Relaxed structures: Ba2IrPtSe6

Hydrostatic pressure was applied to Ba2IrPtSe6. The atoms and the lattice relaxed at each pressure.

Ba2IrPtSe6 (Fm-3m), at 2 GPa, relaxed in r2SCAN (VASP):
{"group": "Fm-3m", "cell": {"a": 10.01}, "sites": [["Ba", "8c", 0.25, 0.25, 0.25], ["Ir", "4b", 0, 0, 0.5], ["Pt", "4a", 0, 0, 0], ["Se", "24e", 0, 0, 0.2509]]}

Ba2IrPtSe6 (Fm-3m), at 2 GPa, relaxed in PBEsol (Quantum ESPRESSO):
{"group": "Fm-3m", "cell": {"a": 9.904}, "sites": [["Ba", "8c", 0.25, 0.25, 0.25], ["Ir", "4b", 0, 0, 0.5], ["Pt", "4a", 0, 0, 0], ["Se", "24e", 0, 0, 0.2508]]}

Ba2IrPtSe6 (Fm-3m), at 4 GPa, relaxed in r2SCAN (VASP):
{"group": "Fm-3m", "cell": {"a": 9.932}, "sites": [["Ba", "8c", 0.25, 0.25, 0.25], ["Ir", "4b", 0, 0, 0.5], ["Pt", "4a", 0, 0, 0], ["Se", "24e", 0, 0, 0.2508]]}

Ba2IrPtSe6 (Fm-3m), at 4 GPa, relaxed in PBEsol (Quantum ESPRESSO):
{"group": "Fm-3m", "cell": {"a": 9.83}, "sites": [["Ba", "8c", 0.25, 0.25, 0.25], ["Ir", "4b", 0, 0, 0.5], ["Pt", "4a", 0, 0, 0], ["Se", "24e", 0, 0, 0.2507]]}

Ba2IrPtSe6 (Fm-3m), at 6 GPa, relaxed in r2SCAN (VASP):
{"group": "Fm-3m", "cell": {"a": 9.863}, "sites": [["Ba", "8c", 0.25, 0.25, 0.25], ["Ir", "4b", 0, 0, 0.5], ["Pt", "4a", 0, 0, 0], ["Se", "24e", 0, 0, 0.2507]]}

Ba2IrPtSe6 (Fm-3m), at 6 GPa, relaxed in PBEsol (Quantum ESPRESSO):
{"group": "Fm-3m", "cell": {"a": 9.764}, "sites": [["Ba", "8c", 0.25, 0.25, 0.25], ["Ir", "4b", 0, 0, 0.5], ["Pt", "4a", 0, 0, 0], ["Se", "24e", 0, 0, 0.2507]]}
